Relaxed structures: Y2Pd5Ag

In Y2Pd5Ag, one Ag atom in 4 was replaced by Mg or Cu. All runs used one cell of 32 atoms, in which the atoms and the lattice relaxed.

Mg substituting for Ag in Y2Pd5Ag (I4/mmm), 1 in 4, relaxed in r2SCAN:
{"group": "I4/mmm", "cell": {"a": 8.405, "c": 15.864}, "sites": [["Ag", "2b", 0, 0, 0.5], ["Ag", "4d", 0, 0.5, 0.25], ["Mg", "2a", 0, 0, 0], ["Pd", "4c", 0, 0.5, 0], ["Pd", "4e", 0, 0, 0.2477], ["Pd", "16n", 0, 0.2492, 0.1223], ["Pd", "16n", 0, 0.2497, 0.3739], ["Y", "8f", 0.25, 0.25, 0.25], ["Y", "8h", 0.2443, 0.2443, 0.5]]}

Mg substituting for Ag in Y2Pd5Ag (I4/mmm), 1 in 4, relaxed in PBEsol:
{"group": "I4/mmm", "cell": {"a": 8.312, "c": 15.763}, "sites": [["Ag", "2b", 0, 0, 0.5], ["Ag", "4d", 0, 0.5, 0.25], ["Mg", "2a", 0, 0, 0], ["Pd", "4c", 0, 0.5, 0], ["Pd", "4e", 0, 0, 0.2477], ["Pd", "16n", 0, 0.2496, 0.1226], ["Pd", "16n", 0, 0.2497, 0.374], ["Y", "8f", 0.25, 0.25, 0.25], ["Y", "8h", 0.2445, 0.2445, 0.5]]}

Cu substituting for Ag in Y2Pd5Ag (I4/mmm), 1 in 4, relaxed in r2SCAN:
{"group": "I4/mmm", "cell": {"a": 8.305, "c": 16.045}, "sites": [["Ag", "2b", 0, 0, 0.5], ["Ag", "4d", 0, 0.5, 0.25], ["Cu", "2a", 0, 0, 0], ["Pd", "4c", 0, 0.5, 0], ["Pd", "4e", 0, 0, 0.2508], ["Pd", "16n", 0, 0.2458, 0.1236], ["Pd", "16n", 0, 0.2508, 0.3753], ["Y", "8f", 0.25, 0.25, 0.25], ["Y", "8h", 0.2471, 0.2471, 0]]}

Cu substituting for Ag in Y2Pd5Ag (I4/mmm), 1 in 4, relaxed in PBEsol:
{"group": "I4/mmm", "cell": {"a": 8.217, "c": 15.931}, "sites": [["Ag", "2b", 0, 0, 0.5], ["Ag", "4d", 0, 0.5, 0.25], ["Cu", "2a", 0, 0, 0], ["Pd", "4c", 0, 0.5, 0], ["Pd", "4e", 0, 0, 0.2507], ["Pd", "16n", 0, 0.2461, 0.1236], ["Pd", "16n", 0, 0.2507, 0.3753], ["Y", "8f", 0.25, 0.25, 0.25], ["Y", "8h", 0.2473, 0.2473, 0]]}
